Rb3AuCl2 (I4/mmm)

This crystal was built from Rb3AuI2 (I4/mmm) by replacing I by Cl.

Structure relaxed by HSE06 in the program VASP. Relaxed separately: r2SCAN (VASP), the machine-learned potential PET-OMat-S and MS1 (VASP).

Computing times, on virtual CPUs of a shared AMD EPYC server
Method | k-points | One run
HSE06 (VASP) | 3×3×3 | 8.2 min on 2 CPUs
r2SCAN (VASP) | 5×5×5 | 4.8 min on 1 CPU
MS1 (VASP) | 5×5×5 | 3.8 min on 1 CPU
PET-OMat-S | n/a | under 1 s on 1 CPU
One run is the wall time to compute the 6-atom cell from scratch, at fixed geometry with those k-points, plus any analysis of its bands, orbitals and charges, which differs between methods. Semilocal runs correct the energies, forces and stresses of HSE06 (VASP) for a coarse k-mesh, and a single run's time leaves them out.

MS1 is a meta-GGA “made simple”, with one fitted parameter. MS1 typically makes a semiconductor's gap 0.6 eV too narrow. The HSE06 k-mesh is coarse, which can put its gap about 0.05 eV off.

The crystal is tetragonal (I4/mmm). Its primitive cell in POSCAR format:
Rb3AuCl2
1.0
0 -4.8234 0
-4.8234 0 0
2.4117 -2.4117 -10.2254
Rb Cl Au
3 2 1
Direct
0 0 0
0.3286 0.6714 0.3428
0.6714 0.3286 0.6572
0.1674 0.8326 0.6652
0.8326 0.1674 0.3348
0.5 0.5 0

At 0 K, PBEsol in the program VASP finds a vibration that is very soft or unstable, though r2SCAN finds no imaginary vibration at the zone centre.

Property | Method and value
Band gap (eV) | HSE06 gives 3.45, r2SCAN gives 3.22, MS1 gives 3.25
Formation energy (eV/atom) | HSE06 gives −1.422, r2SCAN gives −1.553, PET-OMat-S gives −1.472, MS1 gives −1.437
Volume per atom (Å³) | HSE06 gives 39.65, r2SCAN gives 38.08, PET-OMat-S gives 40.06, MS1 gives 39.87
Bulk modulus (GPa) | PET-OMat-S gives 11
Harmonic-mean electron mass (m_e) | r2SCAN gives 0.491, MS1 gives 0.516
Harmonic-mean hole mass (m_e) | r2SCAN gives 1.06, MS1 gives 1.19
Shear modulus (GPa) | PET-OMat-S gives 6
Debye temperature from elasticity (K) | PET-OMat-S gives 126
Highest TO phonon at Γ (cm⁻¹) | r2SCAN gives 127, PET-OMat-S gives 118

In HSE06 the gap is direct.